Computed properties of GeSi8C3 (P3m1)

The starting structure is that of Si (P6_3/mmc), with 1/4 of the Si replaced by C and 1/12 of the Si replaced by Ge in one ordered arrangement.

r2SCAN: meta-GGA DFT (VASP), gave the structure
HSE06: hybrid DFT (VASP), at the r2SCAN geometry
PBEsol: plane-wave DFT (GPAW), relaxed for itself
PET-OMAD-S: machine-learned potential, relaxed for itself

Computing times, on virtual CPUs of a shared AMD EPYC server
Method | k-points | One run
r2SCAN (VASP) | 10×10×2 | not given
r2SCAN (GPAW) | 10×10×2 | 95 s on 4 CPUs
PBEsol (GPAW) | 10×10×2 | 93 s on 2 CPUs
MS2 (VASP) | 10×10×2 | not given
mBEEF (VASP) | 10×10×2 | not given
HSE06 (VASP) | 10×10×2 | not given
PET-OMAD-S | n/a | under 1 s on 1 CPU
One run is the wall time to compute the 12-atom cell from scratch, at fixed geometry with those k-points, plus any analysis of its bands, orbitals and charges, which differs between methods. HSE06 (VASP) takes its exact exchange from every second k-point along each axis.

The formation energy's elemental references include diamond-cubic C. HSE06 tends to make a metal's bands too wide and its moments too large, so a GGA is often nearer to measurement. The density of states is a broadened average over interpolated bands, and can be 20% or more from the value at the Fermi level itself.

The crystal is trigonal (P3m1). Its primitive cell in extended XYZ format, in Å:
12
Lattice="3.4268 0 0 -1.7134 2.9677 0 0 0 17.6696" pbc="T T T"
C 0 0 3.394
C 0 0 9.227
C 1.713 0.989 14.23
Si 1.713 0.989 0.487
Si 1.713 0.989 2.837
Si 0 0 5.314
Si 1.713 0.989 6.345
Si 1.713 0.989 8.687
Si 1.713 0.989 12.329
Si 0 0 14.794
Si 0 0 17.135
Ge 0 0 11.236

Property | Method and value
Formation energy (eV/atom) | r2SCAN gives 0.334, PBEsol gives 0.338, PET-OMAD-S gives 0.295
Volume per atom (Å³) | r2SCAN gives 14.97, PBEsol gives 14.80, PET-OMAD-S gives 14.74
Bulk modulus (GPa) | PET-OMAD-S gives 113
Density of states within 0.4 eV of E_F (states/eV per atom) | r2SCAN gives 0.16, HSE06 gives 0.11, PBEsol gives 0.23

It has no band gap in r2SCAN. It has none in HSE06 either.

At 0 K, PET-OMAD-S finds it unstable, with imaginary vibration in a supercell of 48 atoms (down to 82i cm⁻¹). In r2SCAN it is unstable against its elements.